Relaxed structures from a DFT study of Zn on Ba's site in BaTiO3 (P4mm)

They can include metastable forms and reference structures, such as a clean host or a free molecule. Learned potentials proposed many of the starting structures, and made any amorphous part.

A periodic cell (Ba25O78Ti26Zn, charge +3, atomic moments summing to 0.9 μB), relaxed in r2SCAN:
130
Lattice="11.9159 3.972 0 0 11.9159 -4.1134 3.972 0 12.3402" pbc="T T T"
Ti 5.91 9.941 -2.157
Ti 1.925 10.021 -2.189
Ti 9.992 13.921 -2.173
Ti 9.889 9.97 -2.133
O 1.976 7.913 -1.996
O 5.975 7.911 -2.01
O 3.986 9.915 -2
O 7.959 9.91 -1.99
O 11.921 9.909 -1.986
O 2.02 11.902 -1.963
O 5.956 11.908 -1.999
O 9.928 11.891 -1.987
O 7.921 13.89 -1.981
O 11.903 13.88 -1.96
Ba 3.975 3.978 -0.035
Ba 7.95 3.956 -0.008
Ba 3.931 7.95 -0.033
Ba 7.906 7.97 -0.011
Ba 11.928 7.959 -0.027
Ba 3.98 11.891 -0.012
Ba 7.931 11.916 -0.016
Ba 11.907 11.917 -0.005
O 2.025 2.003 0.12
O 5.972 1.995 0.121
O 1.973 5.94 0.148
O 5.942 5.959 0.107
O 1.97 9.92 0.146
O 5.961 9.904 0.136
O 9.922 9.922 0.143
O 9.912 13.897 0.158
O 11.152 5.311 0.86
Ti 2.144 1.96 1.928
O 11.865 5.807 1.947
Ti 6.041 1.981 1.959
Ti 1.917 5.943 1.981
Ti 5.854 5.944 1.961
O 9.959 7.808 2.033
Ti 1.968 9.906 1.966
Ti 5.932 9.902 1.973
Ti 9.892 9.983 1.974
Ti 9.909 13.924 1.986
O 3.972 1.98 2.114
O 1.927 3.925 2.136
O 5.955 3.977 2.124
O 3.969 5.935 2.12
O 7.95 5.947 2.059
O 1.974 7.93 2.136
O 5.947 7.929 2.134
O 3.965 9.918 2.118
O 7.951 9.89 2.137
O 11.907 9.906 2.139
O 5.954 11.906 2.12
O 9.914 11.883 2.132
O 11.901 13.896 2.137
O 9.842 3.942 2.199
Ti 9.747 5.977 2.356
Ba 3.976 11.9 4.026
Ba 11.91 3.931 4.143
Ba 3.96 3.957 4.103
Ba 3.949 7.946 4.11
Ba 11.902 7.968 4.148
Ba 7.915 11.918 4.112
Ba 11.912 11.919 4.112
O 1.914 1.975 4.194
Ba 7.881 3.932 4.177
O 9.906 5.963 4.18
Ba 7.881 7.984 4.17
O 9.917 9.901 4.24
O 13.897 9.928 4.247
O 9.924 13.897 4.248
O 5.946 1.977 4.251
O 5.956 5.96 4.25
O 5.923 9.946 4.277
O 13.91 13.945 4.292
Ti 13.878 5.923 6.044
Ti 5.936 1.956 6.088
Ti 5.919 5.934 6.095
Ti 5.95 9.916 6.126
Ti 9.921 9.944 6.084
Ti 13.893 9.881 6.084
Ti 9.922 13.907 6.085
Ti 13.875 13.858 6.128
O 3.941 1.982 6.202
O 5.941 3.978 6.24
O 9.917 3.978 6.24
O 13.88 3.975 6.218
O 3.967 5.963 6.237
O 7.952 5.966 6.24
O 11.883 5.963 6.215
O 9.914 7.936 6.242
O 5.925 7.972 6.243
O 13.889 7.957 6.217
O 11.913 9.931 6.229
O 7.92 9.957 6.235
O 9.937 11.911 6.228
O 13.915 11.956 6.245
O 11.923 13.936 6.245
O 7.93 1.98 6.25
Ti 9.904 5.97 6.289
O 3.95 10.04 6.343
O 5.842 11.926 6.34
Zn 3.978 11.96 7.208
Ba 11.901 3.944 8.223
Ba 3.974 3.978 8.208
Ba 7.907 3.96 8.232
Ba 3.962 7.974 8.213
Ba 7.91 7.959 8.236
Ba 11.899 7.971 8.221
Ba 7.926 11.912 8.19
Ba 11.909 11.904 8.212
O 13.885 5.947 8.269
O 9.94 5.953 8.292
O 9.926 9.923 8.346
O 5.922 1.969 8.376
O 5.947 5.956 8.35
O 5.959 9.924 8.354
O 13.9 9.908 8.371
O 13.872 13.89 8.374
Ti 13.864 5.989 10.058
Ti 5.967 2.033 10.227
Ti 5.888 6.013 10.188
Ti 9.872 5.963 10.236
O 7.934 1.963 10.339
O 9.929 3.975 10.336
O 7.982 5.947 10.328
O 3.939 1.944 10.423
O 5.95 3.947 10.351
O 11.976 5.927 10.393
O 13.915 7.867 10.411
O 13.999 4.055 10.536

A periodic cell (Ba11O36Ti12Zn, charge +2), relaxed in r2SCAN:
60
Lattice="-3.972 -7.944 -4.1134 3.972 -7.944 4.1134 -7.944 3.972 4.1134" pbc="T T T"
Ti -5.853 -5.997 -2.182
O -3.939 -9.929 -1.966
O -1.936 -7.946 -1.98
O -3.951 -5.965 -1.989
O -2.013 -3.993 -2.019
Ti -2.048 -9.808 -1.901
O -5.988 -7.927 -1.937
O -1.983 -9.914 0.006
Ba -3.969 -7.904 -0.016
Ba 0.012 -7.906 0.014
Ba -7.946 -3.98 -0.018
Ba -3.931 -3.961 -0.038
O -5.948 -2.01 0.04
O -1.838 -14.051 0.08
O -1.961 -5.96 0.126
O -5.947 -5.929 0.111
O -1.901 -1.913 0.087
O -5.967 -9.992 0.186
Ti -2.041 -5.902 1.949
Ti -9.949 -1.983 1.898
Ti -5.963 -2.016 1.932
Ti -1.95 -1.921 1.906
O -1.965 -11.936 2.038
Ti -5.926 -9.724 2.007
O -9.873 -7.954 2.048
Ti -6.012 -5.876 1.951
O -4.038 -13.838 2.07
O -4.05 -10.053 2.109
Ti -1.923 -9.929 2.052
O -0.05 -9.933 2.074
O -2.007 -7.982 2.103
O -5.965 -7.916 2.07
O 0.083 -5.978 2.105
O -7.932 -5.942 2.054
O -3.948 -5.939 2.097
O -5.942 -3.951 2.09
O -1.945 -3.966 2.078
O -7.887 -1.979 2.075
O -3.943 -1.981 2.053
O -5.926 -0.019 2.071
O -7.822 -10.15 2.21
O -6.454 -12.534 3.324
Ba -3.953 -7.947 4.048
Ba -3.972 -3.936 4.034
Ba 0.051 -7.95 4.052
Ba -7.956 -7.949 4.086
Ba 0.032 -3.973 4.082
Ba -7.971 0.023 4.083
Ba -3.974 0.018 4.067
O -6.085 2.108 4.067
O -5.926 -9.886 4.203
O -5.992 -5.954 4.178
O -1.976 -5.865 4.23
O -5.91 -1.982 4.205
Ti -1.969 -6.122 6.049
Ti -5.866 -5.985 6.025
Ti -6.002 -1.909 6.04
O -4.011 -6.091 6.062
O -5.849 -4.015 6.256
Zn -4.334 -3.725 7.553

A periodic cell (Ba11O36Ti12Zn, charge +4, net moment 2 μB), relaxed in HSE06:
60
Lattice="-3.972 -7.944 -4.1134 3.972 -7.944 4.1134 -7.944 3.972 4.1134" pbc="T T T"
O -4.025 -6.124 -2.129
O -1.986 -11.999 -1.951
O -3.994 -9.938 -1.985
O -1.943 -7.945 -1.989
O -7.976 -5.935 -2.025
O -2.033 -3.925 -2.017
Ti -6.183 -5.938 -1.757
Ba -4.003 -7.971 0.016
Ba -0.048 -7.939 -0.034
Ba -8.032 -3.939 -0.01
Ba -4.005 -3.929 -0.005
O -2.007 -9.934 0.149
O -6 -5.963 0.067
O -2.05 -5.939 0.057
O -5.96 -1.997 0.099
O -2.026 -1.955 0.103
O -5.985 -9.964 0.223
O -9.919 -5.994 0.159
O -0.723 -14.378 0.904
Ti -2.002 -9.828 1.933
Ti -2.081 -5.863 1.869
Ti -10.072 -5.846 1.904
Ti -9.742 -2.031 1.925
Ti -5.895 -1.989 1.905
Ti -1.956 -1.856 1.867
O -1.946 -12.099 2.027
Ti -5.875 -9.893 2.002
O -3.987 -9.98 2.112
O 0.035 -9.88 2.098
O -6.005 -7.965 2.125
O -2.002 -8.003 2.09
O -7.889 -5.96 2.112
O -3.934 -5.972 2.075
O 0.02 -6.005 2.121
Ti -6.077 -5.917 2.078
O -5.975 -4 2.075
O -1.99 -4 2.059
O -7.949 -1.972 2.088
O -4.029 -1.999 2.068
O -6.006 0.039 2.081
O -8.056 -9.981 2.229
O -2.117 -0.034 2.197
O -6.117 -11.874 2.275
O 2.137 -7.779 2.323
Ba -3.964 -7.918 4.042
Ba -3.96 -3.961 3.953
Ba -7.977 -7.881 4.056
Ba -0.025 -7.934 4.07
Ba -0.063 -3.933 4.069
O -6.005 -1.985 4.135
Ba -4.03 -0.047 4.132
Ba -7.992 0.075 4.062
O -5.965 -5.921 4.218
O -5.921 -9.857 4.282
O -2.02 -5.919 4.3
Ti -6.103 -1.907 5.897
Ti -6.03 -6.059 6.078
Ti -2.058 -6.026 6.069
O -4.013 -5.865 6.296
Zn -3.97 -3.981 7.081

A periodic cell (Ba11O36Ti12Zn, charge +3, net moment 1 μB), relaxed in HSE06:
60
Lattice="-3.972 -7.944 -4.1134 3.972 -7.944 4.1134 -7.944 3.972 4.1134" pbc="T T T"
Ti -2.133 -9.816 -2.185
O -4.02 -6.115 -2.157
O -3.998 -9.919 -1.977
O -1.947 -7.936 -1.98
O -7.972 -5.945 -2.025
O -2.029 -3.939 -2.001
O -2.009 -11.999 -1.938
Ti -6.191 -5.954 -1.757
Ba -4.015 -7.972 0.042
Ba -0.045 -7.94 -0.009
Ba -8.045 -3.937 -0.013
Ba -4.002 -3.925 -0.009
Ba -0.045 -3.895 -0.035
O -2.009 -9.933 0.144
O -5.999 -5.953 0.061
O -2.038 -5.94 0.068
O -5.955 -2 0.103
O -2.025 -1.956 0.114
O -5.986 -9.949 0.211
O -9.931 -5.992 0.179
O -0.714 -14.409 0.893
Ti -2.056 -9.842 1.938
Ti -2.068 -5.869 1.885
Ti -9.731 -1.999 1.921
Ti -5.889 -1.975 1.906
Ti -1.961 -1.865 1.876
O -1.949 -12.106 2.008
Ti -5.999 -9.894 1.989
O -3.964 -9.977 2.114
O 0.038 -9.909 2.091
O -2.001 -7.997 2.089
O -5.958 -7.928 2.114
O -7.888 -5.958 2.117
O -3.926 -5.954 2.076
O 0.044 -5.996 2.136
Ti -6.08 -5.918 2.087
O -5.972 -3.993 2.086
O -1.984 -3.992 2.073
O -7.944 -1.974 2.097
O -4.024 -1.996 2.073
O -5.991 0.024 2.094
O -6.084 -11.907 2.243
O -7.975 -9.945 2.177
O -2.118 -0.039 2.214
O 2.083 -7.874 2.252
Ba -7.968 -7.891 4.037
Ba -3.972 -7.912 4.046
Ba -0.029 -7.937 4.038
Ba -3.965 -3.961 3.965
Ba -0.076 -3.926 4.079
O -5.991 -1.987 4.15
O -5.97 -5.923 4.203
Ba -4.045 -0.034 4.159
O -5.909 -9.864 4.272
O -2.011 -5.928 4.284
Ti -6.046 -1.939 5.913
Ti -6.05 -6.013 6.069
Ti -2.09 -6.002 6.064
O -3.995 -5.894 6.271
Zn -3.995 -3.934 7.085

A periodic cell (Ba11O36Ti12Zn, charge +2), relaxed in HSE06:
60
Lattice="-3.972 -7.944 -4.1134 3.972 -7.944 4.1134 -7.944 3.972 4.1134" pbc="T T T"
O -4.042 -6.099 -2.153
O -3.986 -9.951 -1.984
O -1.937 -7.969 -1.999
O -2.024 -3.929 -2.008
O -2.018 -11.983 -1.944
Ti -6.091 -5.931 -1.832
Ba -0.066 -3.928 -0.052
Ba -0.022 -11.892 -0.022
Ba -4.006 -7.966 -0.023
Ba -0.044 -7.954 -0.034
O -5.961 -5.957 0.044
Ba -8.029 -3.959 -0.039
Ba -3.984 -3.925 -0.019
O -2.002 -9.929 0.147
O -9.918 -6.019 0.149
O -2.05 -5.962 0.081
O -5.965 -1.996 0.114
O -2.021 -1.968 0.119
O -5.956 -9.986 0.194
O -0.816 -14.324 0.751
Ti -2.051 -9.859 1.94
Ti -10.068 -5.886 1.905
Ti -2.081 -5.886 1.898
Ti -9.811 -2.032 1.904
Ti -5.904 -1.981 1.918
Ti -1.968 -1.871 1.893
O -3.932 -13.89 2.037
Ti -5.988 -9.88 1.972
Ti -6.06 -5.929 2.031
O -1.956 -12.03 2.067
O -3.974 -9.986 2.119
O -7.953 -9.862 2.103
O 0.038 -9.877 2.108
O -2.006 -7.992 2.106
O -5.937 -7.929 2.102
O -7.883 -5.981 2.093
O -3.941 -5.955 2.089
O 0.053 -6.013 2.138
O -5.984 -3.999 2.077
O -1.974 -4.025 2.09
O -7.987 -1.985 2.079
O -4.032 -2.027 2.085
O -5.987 0.01 2.102
O -6.17 -11.902 2.302
O 2.147 -7.839 2.293
O -2.12 -0.089 2.256
Ba -3.981 -3.965 4.026
Ba -3.982 -7.923 4.056
Ba -0.01 -7.936 4.07
Ba -0.05 -3.946 4.086
Ba -4.029 -0.027 4.12
O -5.963 -5.908 4.22
O -6.01 -1.995 4.157
O -5.938 -9.884 4.255
O -2.019 -5.917 4.304
Ti -6.038 -1.936 5.922
Ti -6.019 -6.012 6.074
Ti -2.128 -5.988 6.091
O -3.995 -5.961 6.241
Zn -4.015 -3.679 7.32

A periodic cell (Ba11O36Ti12Zn), relaxed in HSE06:
60
Lattice="-3.972 -7.944 -4.1134 3.972 -7.944 4.1134 -7.944 3.972 4.1134" pbc="T T T"
Ti -5.895 -6.018 -2.197
O -1.97 -11.941 -1.985
O -3.959 -9.954 -1.962
O -5.98 -7.931 -1.962
O -1.953 -7.943 -1.963
O -7.968 -5.945 -1.988
O -3.961 -5.929 -1.967
O -1.968 -3.943 -1.992
Ba -3.982 -7.945 -0.041
Ba -7.968 -3.985 -0.041
Ba -3.99 -3.973 -0.027
O -5.962 -1.977 0.145
O -2.002 -2.004 0.14
O -2.009 -13.876 0.16
O -5.96 -9.93 0.189
O -1.992 -9.927 0.168
O -9.912 -5.982 0.153
O -5.961 -5.969 0.163
O -1.984 -5.965 0.152
Ti -2.026 -5.972 1.942
Ti -10.009 -5.9 1.909
Ti -6.022 -5.948 1.948
Ti -9.976 -2.048 1.91
Ti -5.99 -1.992 1.936
Ti -1.965 -1.951 1.898
Ti -1.995 -9.957 1.955
Ti -5.934 -9.889 1.975
O -1.976 -11.89 2.129
O -3.983 -9.945 2.133
O 0.024 -9.909 2.12
O -5.969 -7.962 2.14
O -1.986 -7.938 2.131
O -7.92 -5.958 2.127
O -3.953 -5.965 2.117
O 0.032 -5.981 2.121
O -5.949 -3.97 2.116
O -1.971 -3.974 2.113
O -7.921 -1.989 2.121
O -3.963 -1.975 2.111
O -5.973 0.017 2.127
O -6.031 -11.918 2.209
O -7.932 -10.005 2.201
O 2.071 -7.939 2.201
Ba -3.962 -3.962 3.95
Ba -7.962 -7.971 4.073
Ba -3.966 -7.928 4.092
Ba 0.031 -7.949 4.069
Ba -7.943 -3.975 4.088
Ba -0.016 -3.973 4.082
Ba -7.961 0.025 4.069
Ba -3.981 -0.009 4.084
O -5.929 -9.907 4.267
O -5.948 -5.948 4.267
O -1.982 -5.948 4.28
O -5.946 -1.992 4.271
Ti -5.997 -6.011 6.067
Ti -1.93 -5.998 6.076
Ti -6.015 -1.934 6.072
O -3.97 -5.888 6.304
Zn -3.978 -3.981 7.024

A periodic cell (Ba11O36Ti12Zn, charge +1, net moment 1 μB), relaxed in HSE06:
60
Lattice="-3.972 -7.944 -4.1134 3.972 -7.944 4.1134 -7.944 3.972 4.1134" pbc="T T T"
Ti -5.868 -6.027 -2.21
O -1.955 -11.951 -1.989
O -3.956 -9.956 -1.977
O -5.977 -7.93 -1.974
O -1.95 -7.947 -1.981
O -7.974 -5.93 -1.987
O -3.954 -5.924 -1.979
O -1.95 -3.934 -1.998
Ba -3.979 -7.944 -0.057
Ba -7.961 -3.985 -0.031
Ba -3.991 -3.979 -0.017
O -1.985 -5.973 0.141
O -5.963 -1.974 0.145
O -2.017 -2.017 0.133
O -2.021 -13.863 0.159
O -5.965 -9.938 0.202
O -1.992 -9.925 0.163
O -9.901 -5.997 0.152
O -5.964 -5.974 0.156
Ti -1.986 -9.961 1.945
Ti -2.048 -5.983 1.928
Ti -10.022 -5.895 1.898
Ti -6.041 -5.944 1.938
Ti -9.965 -2.068 1.903
Ti -5.996 -2.008 1.931
Ti -1.974 -1.955 1.882
Ti -5.891 -9.859 1.983
O -1.97 -11.878 2.131
O -3.993 -9.956 2.128
O 0.033 -9.893 2.111
O -5.986 -7.972 2.136
O -1.987 -7.942 2.128
O -7.913 -5.959 2.127
O -3.951 -5.977 2.108
O 0.045 -6.002 2.117
O -5.953 -3.971 2.103
O -1.963 -3.981 2.107
O -7.918 -1.988 2.124
O -3.966 -1.966 2.107
O -5.991 0.028 2.124
O -7.939 -10.046 2.249
O 2.112 -7.943 2.247
O -6.068 -11.917 2.253
Ba -3.961 -3.959 3.911
Ba -7.968 -7.975 4.08
Ba 0.03 -7.951 4.082
Ba -3.957 -7.93 4.085
Ba -7.948 -3.971 4.078
Ba -0.016 -3.972 4.071
Ba -7.971 0.019 4.083
Ba -3.974 -0.016 4.075
O -5.914 -9.897 4.269
O -5.938 -5.944 4.275
O -1.99 -5.939 4.293
O -5.938 -1.998 4.279
Ti -6.022 -6.047 6.071
Ti -1.892 -6.029 6.085
Ti -6.042 -1.905 6.076
O -3.976 -5.844 6.352
Zn -3.968 -3.976 6.9

A periodic cell (Ba11O36Ti12Zn, charge +3, net moment 1 μB), relaxed in DD-RSH-CAM:
60
Lattice="-3.972 -7.944 -4.1134 3.972 -7.944 4.1134 -7.944 3.972 4.1134" pbc="T T T"
Ti -2.139 -9.801 -2.189
O -4.023 -6.113 -2.109
O -4.002 -9.923 -1.976
O -1.949 -7.938 -1.975
O -7.972 -5.954 -2.012
O -2.016 -3.933 -2.006
Ti -6.194 -5.948 -1.741
Ba -4.021 -7.973 0.042
Ba -0.043 -7.94 -0.022
Ba -8.05 -3.928 -0.015
Ba -3.999 -3.925 -0.017
O -2.017 -9.937 0.149
O -6.005 -5.961 0.077
O -2.034 -5.939 0.067
O -5.952 -1.992 0.109
O -2.022 -1.952 0.122
O -5.981 -9.954 0.225
O -9.929 -5.988 0.186
O -0.721 -14.352 0.939
Ti -2.06 -9.837 1.936
Ti -2.061 -5.862 1.872
Ti -9.738 -1.993 1.933
Ti -5.895 -1.967 1.909
Ti -1.965 -1.853 1.875
O -1.963 -12.117 2.029
Ti -6.003 -9.897 1.996
O -3.962 -9.969 2.116
O 0.038 -9.912 2.091
O -2 -8.003 2.082
O -5.965 -7.935 2.122
O -7.886 -5.955 2.116
O -3.913 -5.959 2.072
O 0.043 -6.004 2.115
Ti -6.079 -5.919 2.078
O -5.965 -3.998 2.076
O -1.98 -4.002 2.063
O -7.944 -1.977 2.088
O -4.021 -2 2.067
O -5.994 0.023 2.091
O -6.075 -11.908 2.233
O -7.973 -9.968 2.176
O 2.072 -7.88 2.233
O 1.966 -4.077 2.163
O -2.118 -0.033 2.208
Ba -7.975 -7.887 4.031
Ba -3.975 -7.909 4.044
Ba -0.028 -7.934 4.032
Ba -3.963 -3.965 3.953
Ba -0.072 -3.932 4.073
O -5.987 -1.993 4.145
Ba -7.978 0.079 4.069
O -5.968 -5.928 4.204
Ba -4.046 -0.041 4.161
O -5.919 -9.864 4.292
O -2.007 -5.931 4.296
Ti -6.049 -1.953 5.901
Ti -6.049 -6.006 6.059
Ti -2.075 -5.998 6.061
O -3.99 -5.881 6.27
Zn -4 -3.946 7.067

A periodic cell (Ba11O36Ti12Zn, charge +2), relaxed in DD-RSH-CAM:
60
Lattice="-3.972 -7.944 -4.1134 3.972 -7.944 4.1134 -7.944 3.972 4.1134" pbc="T T T"
O -4.046 -6.081 -2.134
O -3.982 -9.949 -1.988
O -1.943 -7.972 -2.002
O -2.015 -3.927 -2.016
Ti -6.088 -5.928 -1.818
Ba -0.067 -3.926 -0.052
Ba -3.998 -7.966 -0.021
Ba -0.051 -7.96 -0.04
Ba -8.029 -3.952 -0.033
Ba -3.988 -3.926 -0.025
O -5.963 -5.964 0.061
O -2.046 -5.958 0.079
O -5.961 -1.99 0.12
O -2.026 -1.963 0.134
O -5.953 -9.987 0.21
O -2.01 -9.939 0.162
O -9.92 -6.015 0.153
O -0.828 -14.296 0.784
Ti -2.049 -9.853 1.944
Ti -10.067 -5.885 1.902
Ti -2.081 -5.888 1.884
Ti -9.81 -2.038 1.9
Ti -5.908 -1.978 1.915
Ti -1.967 -1.867 1.897
O -3.923 -13.894 2.049
Ti -5.986 -9.88 1.977
Ti -6.057 -5.93 2.024
O -1.972 -12.031 2.08
O -3.971 -9.979 2.118
O -7.955 -9.885 2.11
O 0.044 -9.886 2.103
O -2.002 -7.992 2.104
O -5.937 -7.931 2.108
O -7.873 -5.976 2.093
O -3.934 -5.96 2.086
O 0.055 -6.007 2.121
O -5.978 -4.002 2.075
O -1.98 -4.03 2.079
O -7.991 -1.99 2.076
O -4.035 -2.022 2.077
O -5.992 0.012 2.104
O 1.953 -4.043 2.156
O -6.157 -11.9 2.289
O 2.138 -7.827 2.275
O -2.113 -0.092 2.261
Ba -3.97 -3.975 4.006
Ba -7.973 -7.925 4.08
Ba -3.974 -7.924 4.052
Ba -0.014 -7.93 4.06
Ba -0.065 -3.952 4.073
O -6.004 -1.999 4.143
Ba -4.026 -0.03 4.123
O -5.963 -5.914 4.239
O -5.941 -9.889 4.26
O -2.019 -5.92 4.322
Ti -6.044 -1.935 5.901
Ti -6.015 -6.014 6.08
Ti -2.127 -5.985 6.096
O -3.995 -5.942 6.251
Zn -4.02 -3.697 7.3

A periodic cell (Ba11O36Ti12Zn), relaxed in DD-RSH-CAM:
60
Lattice="-3.972 -7.944 -4.1134 3.972 -7.944 4.1134 -7.944 3.972 4.1134" pbc="T T T"
Ti -5.896 -6.018 -2.2
O -1.972 -11.942 -1.99
O -3.959 -9.953 -1.966
O -5.975 -7.931 -1.964
O -1.955 -7.944 -1.97
O -7.97 -5.948 -1.988
O -3.962 -5.931 -1.97
O -1.972 -3.941 -1.999
Ba -3.972 -7.944 -0.034
Ba -7.969 -3.988 -0.048
Ba -3.981 -3.977 -0.023
O -2.001 -2.003 0.144
O -2.008 -13.877 0.166
O -5.957 -9.928 0.202
O -1.991 -9.926 0.178
O -9.913 -5.984 0.16
O -5.96 -5.972 0.173
O -1.983 -5.967 0.16
O -5.961 -1.978 0.153
Ti -2.025 -5.973 1.937
Ti -10.009 -5.899 1.908
Ti -6.019 -5.949 1.948
Ti -9.978 -2.049 1.909
Ti -5.989 -1.991 1.934
Ti -1.963 -1.949 1.892
Ti -1.997 -9.956 1.953
Ti -5.932 -9.889 1.979
O -1.972 -11.889 2.133
O -3.983 -9.944 2.138
O 0.024 -9.91 2.121
O -5.973 -7.962 2.14
O -1.982 -7.937 2.137
O -7.916 -5.956 2.123
O -3.951 -5.964 2.121
O 0.033 -5.98 2.122
O -5.953 -3.969 2.113
O -1.967 -3.974 2.117
O -7.919 -1.991 2.114
O -3.961 -1.975 2.111
O -5.977 0.017 2.123
O -6.035 -11.918 2.202
O -7.931 -10.008 2.195
O 2.071 -7.939 2.193
Ba -3.963 -3.96 3.937
Ba -7.972 -7.969 4.07
Ba -3.969 -7.927 4.085
Ba 0.035 -7.949 4.073
Ba -7.952 -3.973 4.085
Ba -0.005 -3.97 4.085
Ba -7.968 0.023 4.065
Ba -3.982 -0.009 4.077
O -5.932 -9.907 4.274
O -5.953 -5.948 4.277
O -1.98 -5.948 4.291
O -5.949 -1.991 4.281
Ti -5.998 -6.009 6.067
Ti -1.93 -5.998 6.077
Ti -6.015 -1.934 6.071
O -3.969 -5.885 6.297
Zn -3.979 -3.981 7.012

A periodic cell (Ba11O36Ti12Zn, charge +4, net moment 2 μB), relaxed in HSE06:
60
Lattice="-3.972 -7.944 -4.1134 3.972 -7.944 4.1134 -7.944 3.972 4.1134" pbc="T T T"
O -4.04 -6.151 -2.162
O -1.995 -11.976 -1.95
O -3.995 -9.929 -1.986
O -1.942 -7.949 -1.989
O -7.978 -5.93 -2.024
O -2.047 -3.935 -2.01
Ti -6.178 -5.938 -1.763
Ba -4.005 -7.971 0.017
Ba -0.044 -7.945 -0.041
Ba -8.033 -3.945 -0.01
Ba -4.007 -3.93 -0.001
Ba -0.053 -3.905 -0.043
O -9.941 -5.983 0.15
O -5.995 -5.962 0.061
O -2.059 -5.945 0.055
O -5.961 -2.002 0.102
O -2.011 -1.94 0.094
O -5.973 -9.968 0.213
O -2.003 -9.933 0.158
O -0.726 -14.398 0.867
Ti -1.992 -9.823 1.944
Ti -10.073 -5.856 1.904
Ti -2.088 -5.855 1.872
Ti -9.744 -2.041 1.921
Ti -5.888 -1.989 1.908
Ti -1.958 -1.855 1.869
O -1.936 -12.109 2.018
Ti -5.874 -9.902 1.994
O -3.986 -9.989 2.112
O 0.038 -9.874 2.1
O -6.002 -7.966 2.122
O -2.009 -8.002 2.089
O -7.891 -5.962 2.105
O -3.947 -5.97 2.079
O 0.01 -5.999 2.109
Ti -6.076 -5.915 2.07
O -5.975 -4.002 2.078
O -1.998 -4 2.055
O -7.952 -1.971 2.088
O -4.024 -2.001 2.063
O -5.994 0.036 2.08
O -8.044 -9.892 2.183
O -2.122 -0.038 2.199
O -6.16 -11.857 2.282
O 2.203 -7.705 2.349
Ba -3.965 -7.92 4.044
Ba -3.962 -3.956 3.989
Ba -7.965 -7.876 4.064
Ba -0.014 -7.925 4.052
Ba -0.064 -3.937 4.062
O -6.011 -1.984 4.131
Ba -4.03 -0.045 4.13
O -5.969 -5.918 4.226
O -5.92 -9.863 4.281
O -2.02 -5.915 4.297
Ti -6.11 -1.897 5.896
Ti -6.019 -6.082 6.08
Ti -2.062 -6.031 6.065
O -4.019 -5.906 6.283
Zn -3.965 -4.064 7.204

A periodic cell (Ba11O36Ti12Zn, charge +1, net moment 1 μB), relaxed in HSE06:
60
Lattice="-3.972 -7.944 -4.1134 3.972 -7.944 4.1134 -7.944 3.972 4.1134" pbc="T T T"
Ti -5.87 -6.068 -2.201
O -1.948 -11.947 -1.986
O -3.94 -9.952 -1.973
O -5.978 -7.909 -1.971
O -1.944 -7.938 -1.979
O -7.981 -5.925 -1.983
O -3.954 -5.92 -1.977
O -1.952 -3.93 -2
Ba -3.983 -7.953 -0.053
Ba -7.965 -3.989 -0.031
Ba -3.993 -3.996 -0.019
O -9.903 -5.993 0.149
O -1.981 -5.966 0.142
O -5.963 -1.967 0.144
O -2.026 -2.021 0.126
O -2.024 -13.863 0.163
O -5.966 -9.938 0.208
O -1.99 -9.922 0.165
O -5.965 -5.97 0.16
Ti -6.047 -5.957 1.948
Ti -2.048 -6.024 1.936
Ti -10.041 -5.892 1.899
Ti -9.977 -2.071 1.906
Ti -6.012 -2.012 1.934
Ti -1.999 -2.006 1.882
Ti -1.978 -9.993 1.952
Ti -5.885 -9.865 1.986
O -1.966 -11.847 2.134
O -3.999 -9.945 2.134
O 0.027 -9.881 2.113
O -5.985 -7.968 2.143
O -1.985 -7.91 2.133
O -7.898 -5.952 2.128
O -3.939 -5.962 2.11
O 0.05 -5.991 2.12
O -5.95 -3.96 2.101
O -1.956 -3.935 2.11
O -7.911 -1.984 2.12
O -3.949 -1.96 2.107
O -5.992 0.036 2.123
O 2.107 -7.939 2.242
O -6.069 -11.91 2.257
O -7.946 -10.051 2.252
Ba -3.962 -3.961 3.907
Ba -7.964 -7.98 4.084
Ba 0.025 -7.953 4.094
Ba -3.963 -7.924 4.089
Ba -7.956 -3.975 4.077
Ba -0.009 -3.973 4.08
Ba -7.971 0.021 4.081
Ba -3.978 -0.019 4.081
O -5.916 -9.898 4.27
O -5.94 -5.936 4.276
O -1.99 -5.928 4.291
O -5.941 -1.998 4.277
Ti -6.023 -6.054 6.075
Ti -1.89 -6.026 6.086
Ti -6.038 -1.895 6.077
O -3.99 -5.83 6.353
Zn -3.966 -3.972 6.92

A periodic cell (Ba11O36Ti12Zn, charge +1, net moment 1 μB), relaxed in HSE06:
60
Lattice="-3.972 -7.944 -4.1134 3.972 -7.944 4.1134 -7.944 3.972 4.1134" pbc="T T T"
Ti -5.845 -5.991 -2.206
O -1.961 -11.957 -1.989
O -3.964 -9.964 -1.971
O -5.984 -7.938 -1.967
O -1.951 -7.949 -1.981
O -7.992 -5.934 -1.988
O -3.961 -5.92 -1.975
O -1.955 -3.931 -1.997
Ba -3.964 -7.933 -0.055
Ba -7.955 -3.982 -0.041
Ba -3.977 -3.975 -0.024
O -5.967 -1.976 0.147
O -2.015 -2.013 0.149
O -2.013 -13.862 0.157
O -5.969 -9.943 0.192
O -1.989 -9.929 0.165
O -9.9 -5.995 0.151
O -5.966 -5.971 0.16
O -1.987 -5.97 0.156
Ti -1.984 -9.936 1.946
Ti -2.033 -5.958 1.938
Ti -9.988 -5.878 1.898
Ti -6.017 -5.939 1.938
Ti -9.925 -2.049 1.895
Ti -5.961 -2.002 1.932
Ti -1.926 -1.917 1.897
Ti -5.891 -9.855 1.975
O -1.969 -11.89 2.133
O -3.998 -9.96 2.122
O 0.032 -9.894 2.119
O -5.991 -7.976 2.131
O -1.995 -7.963 2.138
O -7.922 -5.962 2.124
O -3.972 -5.976 2.112
O 0.034 -6.005 2.125
O -5.964 -3.973 2.101
O -1.973 -4.004 2.117
O -7.952 -1.99 2.122
O -4.008 -1.971 2.11
O -6.006 0.031 2.124
O -6.074 -11.916 2.244
O -7.943 -10.045 2.241
O 2.11 -7.945 2.249
Ba -3.961 -3.956 3.909
Ba -7.963 -7.968 4.079
Ba -3.955 -7.928 4.084
Ba 0.039 -7.946 4.094
Ba -7.953 -3.965 4.076
Ba -0.001 -3.968 4.082
Ba -7.969 0.022 4.083
Ba -3.971 -0.012 4.076
O -5.913 -9.891 4.26
O -5.941 -5.938 4.277
O -1.996 -5.939 4.288
O -5.948 -2.001 4.284
Ti -6.024 -6.04 6.068
Ti -1.892 -6.025 6.083
Ti -6.04 -1.9 6.078
O -3.984 -5.84 6.353
Zn -3.969 -3.972 6.908
